Relaxed structures: Hf3SSeTe4

Biaxial strain was applied to Hf3SSeTe4 in the (0001) plane. Positive strain is tensile. The atoms and the rest of the lattice relaxed, so that the only stress is the imposed one.

Hf3SSeTe4 (P3m1), -1.6% biaxial strain in the (0001) plane, relaxed in r2SCAN+D3(BJ) (VASP):
{"group": "P3m1", "cell": {"a": 3.807, "c": 19.831}, "sites": [["Hf", "1a", 0, 0, 0.0148], ["Hf", "1a", 0, 0, 0.3309], ["Hf", "1a", 0, 0, 0.658], ["S", "1b", "1/3", "2/3", 0.0793], ["Se", "1c", "2/3", "1/3", 0.5831], ["Te", "1b", "1/3", "2/3", 0.4224], ["Te", "1b", "1/3", "2/3", 0.7511], ["Te", "1c", "2/3", "1/3", 0.2394], ["Te", "1c", "2/3", "1/3", 0.9211]]}

Hf3SSeTe4 (P3m1), -1.6% biaxial strain in the (0001) plane, relaxed in rev-vdW-DF2 (VASP):
{"group": "P3m1", "cell": {"a": 3.769, "c": 19.794}, "sites": [["Hf", "1a", 0, 0, 0.0149], ["Hf", "1a", 0, 0, 0.3312], ["Hf", "1a", 0, 0, 0.6579], ["S", "1b", "1/3", "2/3", 0.0812], ["Se", "1c", "2/3", "1/3", 0.5807], ["Te", "1b", "1/3", "2/3", 0.4249], ["Te", "1b", "1/3", "2/3", 0.7531], ["Te", "1c", "2/3", "1/3", 0.2374], ["Te", "1c", "2/3", "1/3", 0.9186]]}

Hf3SSeTe4 (P3m1), -0.8% biaxial strain in the (0001) plane, relaxed in r2SCAN+D3(BJ) (VASP):
{"group": "P3m1", "cell": {"a": 3.838, "c": 19.745}, "sites": [["Hf", "1a", 0, 0, 0.0148], ["Hf", "1a", 0, 0, 0.3309], ["Hf", "1a", 0, 0, 0.6581], ["S", "1b", "1/3", "2/3", 0.0787], ["Se", "1c", "2/3", "1/3", 0.5836], ["Te", "1b", "1/3", "2/3", 0.422], ["Te", "1b", "1/3", "2/3", 0.7508], ["Te", "1c", "2/3", "1/3", 0.2398], ["Te", "1c", "2/3", "1/3", 0.9212]]}

Hf3SSeTe4 (P3m1), -0.8% biaxial strain in the (0001) plane, relaxed in rev-vdW-DF2 (VASP):
{"group": "P3m1", "cell": {"a": 3.799, "c": 19.711}, "sites": [["Hf", "1a", 0, 0, 0.0148], ["Hf", "1a", 0, 0, 0.3312], ["Hf", "1a", 0, 0, 0.6581], ["S", "1b", "1/3", "2/3", 0.0805], ["Se", "1c", "2/3", "1/3", 0.5813], ["Te", "1b", "1/3", "2/3", 0.4247], ["Te", "1b", "1/3", "2/3", 0.7531], ["Te", "1c", "2/3", "1/3", 0.2376], ["Te", "1c", "2/3", "1/3", 0.9188]]}

Hf3SSeTe4 (P3m1), +0.8% biaxial strain in the (0001) plane, relaxed in r2SCAN+D3(BJ) (VASP):
{"group": "P3m1", "cell": {"a": 3.9, "c": 19.58}, "sites": [["Hf", "1a", 0, 0, 0.0149], ["Hf", "1a", 0, 0, 0.3309], ["Hf", "1a", 0, 0, 0.6583], ["S", "1b", "1/3", "2/3", 0.0775], ["Se", "1c", "2/3", "1/3", 0.5847], ["Te", "1b", "1/3", "2/3", 0.4213], ["Te", "1b", "1/3", "2/3", 0.7505], ["Te", "1c", "2/3", "1/3", 0.2404], ["Te", "1c", "2/3", "1/3", 0.9217]]}

Hf3SSeTe4 (P3m1), +0.8% biaxial strain in the (0001) plane, relaxed in rev-vdW-DF2 (VASP):
{"group": "P3m1", "cell": {"a": 3.861, "c": 19.528}, "sites": [["Hf", "1a", 0, 0, 0.0145], ["Hf", "1a", 0, 0, 0.331], ["Hf", "1a", 0, 0, 0.6585], ["S", "1b", "1/3", "2/3", 0.0791], ["Se", "1c", "2/3", "1/3", 0.5826], ["Te", "1b", "1/3", "2/3", 0.4239], ["Te", "1b", "1/3", "2/3", 0.7532], ["Te", "1c", "2/3", "1/3", 0.2381], ["Te", "1c", "2/3", "1/3", 0.9191]]}

Hf3SSeTe4 (P3m1), +1.6% biaxial strain in the (0001) plane, relaxed in r2SCAN+D3(BJ) (VASP):
{"group": "P3m1", "cell": {"a": 3.931, "c": 19.5}, "sites": [["Hf", "1a", 0, 0, 0.015], ["Hf", "1a", 0, 0, 0.3308], ["Hf", "1a", 0, 0, 0.6583], ["S", "1b", "1/3", "2/3", 0.077], ["Se", "1c", "2/3", "1/3", 0.5852], ["Te", "1b", "1/3", "2/3", 0.4209], ["Te", "1b", "1/3", "2/3", 0.7503], ["Te", "1c", "2/3", "1/3", 0.2406], ["Te", "1c", "2/3", "1/3", 0.922]]}

Hf3SSeTe4 (P3m1), +1.6% biaxial strain in the (0001) plane, relaxed in rev-vdW-DF2 (VASP):
{"group": "P3m1", "cell": {"a": 3.891, "c": 19.435}, "sites": [["Hf", "1a", 0, 0, 0.0146], ["Hf", "1a", 0, 0, 0.331], ["Hf", "1a", 0, 0, 0.6586], ["S", "1b", "1/3", "2/3", 0.0785], ["Se", "1c", "2/3", "1/3", 0.5831], ["Te", "1b", "1/3", "2/3", 0.4234], ["Te", "1b", "1/3", "2/3", 0.753], ["Te", "1c", "2/3", "1/3", 0.2384], ["Te", "1c", "2/3", "1/3", 0.9193]]}

Hf3SSeTe4 (P3m1), +1.6% biaxial strain in the (0001) plane, other dimensions held, relaxed in r2SCAN+D3(BJ) (VASP):
{"group": "P3m1", "cell": {"a": 3.931, "c": 19.66}, "sites": [["Hf", "1a", 0, 0, 0.0149], ["Hf", "1a", 0, 0, 0.3309], ["Hf", "1a", 0, 0, 0.6582], ["S", "1b", "1/3", "2/3", 0.0765], ["Se", "1c", "2/3", "1/3", 0.5856], ["Te", "1b", "1/3", "2/3", 0.4204], ["Te", "1b", "1/3", "2/3", 0.7495], ["Te", "1c", "2/3", "1/3", 0.2413], ["Te", "1c", "2/3", "1/3", 0.9226]]}

Hf3SSeTe4 (P3m1), +1.6% biaxial strain in the (0001) plane, other dimensions held, relaxed in rev-vdW-DF2 (VASP):
{"group": "P3m1", "cell": {"a": 3.891, "c": 19.621}, "sites": [["Hf", "1a", 0, 0, 0.0146], ["Hf", "1a", 0, 0, 0.3311], ["Hf", "1a", 0, 0, 0.6584], ["S", "1b", "1/3", "2/3", 0.078], ["Se", "1c", "2/3", "1/3", 0.5836], ["Te", "1b", "1/3", "2/3", 0.4228], ["Te", "1b", "1/3", "2/3", 0.7521], ["Te", "1c", "2/3", "1/3", 0.2393], ["Te", "1c", "2/3", "1/3", 0.9201]]}
